Relaxed structures: Li2TaPO6

In Li2TaPO6, one P atom in 4 was replaced by Ru or W. All runs used one cell of 40 atoms, in which the atoms and the lattice relaxed.

Ru substituting for P in Li2TaPO6 (R3), 1 in 4, spin-polarized, relaxed in PBEsol (VASP):
{"group": "R3", "cell": {"a": 9.912, "c": 12.937}, "sites": [["Li", "3a", 0, 0, 0.2413], ["Li", "3a", 0, 0, 0.7281], ["Li", "9b", 0.0088, 0.5003, 0.2298], ["Li", "9b", 0.1732, 0.8266, 0.0582], ["O", "9b", 0.0051, 0.3036, 0.275], ["O", "9b", 0.0146, 0.8093, 0.2677], ["O", "9b", 0.0166, 0.8513, 0.9293], ["O", "9b", 0.0371, 0.6765, 0.4181], ["O", "9b", 0.0469, 0.1832, 0.4256], ["O", "9b", 0.1444, 0.4597, 0.4264], ["O", "9b", 0.1578, 0.0078, 0.1003], ["O", "9b", 0.1791, 0.1337, 0.6012], ["P", "9b", 0.0004, 0.499, 0.0078], ["Ru", "3a", 0, 0, 0.0113], ["Ta", "3a", 0, 0, 0.5084], ["Ta", "9b", 0.0004, 0.5021, 0.5062]]}

W substituting for P in Li2TaPO6 (R3), 1 in 4, spin-polarized, relaxed in PBEsol (VASP):
{"group": "R3", "cell": {"a": 9.933, "c": 12.991}, "sites": [["Li", "3a", 0, 0, 0.2765], ["Li", "3a", 0, 0, 0.7326], ["Li", "9b", 0.0078, 0.4997, 0.2262], ["Li", "9b", 0.1746, 0.8249, 0.058], ["O", "9b", 0.0057, 0.3029, 0.2744], ["O", "9b", 0.0147, 0.8096, 0.2675], ["O", "9b", 0.0171, 0.8515, 0.9261], ["O", "9b", 0.0364, 0.6759, 0.4174], ["O", "9b", 0.0468, 0.1809, 0.4245], ["O", "9b", 0.1441, 0.458, 0.4262], ["O", "9b", 0.1601, 0.0077, 0.0964], ["O", "9b", 0.1792, 0.134, 0.601], ["P", "9b", 0.1658, 0.3334, 0.3415], ["Ta", "3a", 0, 0, 0.5111], ["Ta", "9b", 0.1664, 0.8309, 0.8393], ["W", "3a", 0, 0, 0.0099]]}
